Relaxed structures: Ge5Si

In Ge5Si, every Si atom was replaced by C or Sn. Each began in the structure of Ge5Si, and the atoms and the lattice relaxed within its symmetry.

Ge5Si (P3m1), relaxed in MS2 (GPAW):
{"group": "P3m1", "cell": {"a": 3.982, "c": 9.755}, "sites": [["Ge", "1a", 0, 0, 0.9963], ["Ge", "1b", "1/3", "2/3", 0.4183], ["Ge", "1b", "1/3", "2/3", 0.6705], ["Ge", "1c", "2/3", "1/3", 0.0818], ["Ge", "1c", "2/3", "1/3", 0.3332], ["Si", "1a", 0, 0, 0.7499]]}

Ge5C (P3m1), relaxed in MS2 (GPAW):
{"group": "P3m1", "cell": {"a": 3.774, "c": 9.328}, "sites": [["C", "1a", 0, 0, 0.7544], ["Ge", "1a", 0, 0, 0.9682], ["Ge", "1b", "1/3", "2/3", 0.4315], ["Ge", "1b", "1/3", "2/3", 0.6946], ["Ge", "1c", "2/3", "1/3", 0.0705], ["Ge", "1c", "2/3", "1/3", 0.3308]]}

Ge5Sn (P3m1), relaxed in MS2 (GPAW):
{"group": "P3m1", "cell": {"a": 4.114, "c": 10.106}, "sites": [["Ge", "1a", 0, 0, 0.0121], ["Ge", "1b", "1/3", "2/3", 0.4106], ["Ge", "1b", "1/3", "2/3", 0.6531], ["Ge", "1c", "2/3", "1/3", 0.0897], ["Ge", "1c", "2/3", "1/3", 0.3335], ["Sn", "1a", 0, 0, 0.7509]]}
